Computed properties of Rb2MnSnS4 (I-42m)

This crystal was derived from Tl2MnSnTe4 (I-42m) by replacing Te by S, then replacing Tl by Rb.

The DFT code relaxed the cell in r2SCAN, with the DFT code's soft PAW datasets, plane waves to 500 eV, Gaussian smearing of 0.02 eV. A copy was also relaxed with the hybrid HSE06, PBEsol and the machine-learned potential MACE-MPA-0.

Computing times, on virtual CPUs of a shared Intel Xeon server
Method | k-points | One run
r2SCAN | 4×3×3 | 2 min on 2 CPUs
PBEsol | 4×3×3 | 2.1 min on 1 CPU
r2SCAN+rVV10 | 4×3×3 | 77 s on 2 CPUs
r2SCANh | 3×2×2 | 3.8 min on 2 CPUs
HSE06 | 3×2×2 | 2.3 min on 2 CPUs
MACE-MPA-0 | n/a | under 1 s on 1 CPU
PBEsol+DMFT (w2dynamics) | 6×6×6 | not given
One run is the wall time to compute the 16-atom cell from scratch, at fixed geometry with those k-points, plus any analysis of its bands, orbitals and charges, which differs between methods. Semilocal runs correct the energies, forces and stresses of r2SCANh and HSE06 for a coarse k-mesh, and a single run's time leaves them out. DMFT's k-points and times are for primitive cells, which can have fewer atoms, and one run covers its bands and all the iterations of its loop.

The formation energy's elemental references include antiferromagnetic fcc Mn and the S8 molecule. The HSE06 k-mesh is coarse, which can put its gap about 0.05 eV off. Bulk Rb2MnSnS4 was computed with one antiparallel order, which can lower its symmetry. At its relaxed geometry under PBEsol, the parallel order ends within 15 meV per magnetic atom, so the true order is left open.

The crystal is tetragonal, I-42m (No. 121), with a = 8.059 Å, c = 6.656 Å. Its sites are Mn 2a (0, 0, 0); Sn 2b (0, 0, 1/2); S 8i (0.158, 0.158, 0.257); Rb 4c (0, 1/2, 0). Mn has 4 S at 2.48 Å; Sn has 4 S at 2.42 Å.

Band gap (eV): r2SCAN gives 2.06, HSE06 gives 3.06, PBEsol gives 1.08
Formation energy (eV/atom): r2SCAN gives −1.115, HSE06 gives −1.042, PBEsol gives −0.816, MACE-MPA-0 gives −0.822
Volume per atom (Å³): r2SCAN gives 27.02, HSE06 gives 27.60, PBEsol gives 25.77, MACE-MPA-0 gives 28.02
Bulk modulus (GPa): PBEsol gives 25, MACE-MPA-0 gives 23
Harmonic-mean electron mass (m_e): r2SCAN gives 0.583, HSE06 gives 0.435, PBEsol gives 0.560
Harmonic-mean hole mass (m_e): HSE06 gives 1.33, PBEsol gives 1.51

In r2SCAN the gap is direct; the valence edge is mainly S p and Mn d. Dynamical mean-field theory (PBEsol+DMFT in w2dynamics; U = 6 eV and J = 0.76 eV on Mn d; a static U of 3 eV on S p) describes the paramagnet at 600 K. Such results depend on U and J, and a gap is typically 0.6 eV off. The paramagnet is an insulator, whose states are 26% Mn d just below the gap and 3% just above. It has a gap of about 2.4 eV and unscreened d moments of up to 4.8 μB.

At 0 K, r2SCAN finds no imaginary vibration at the zone centre.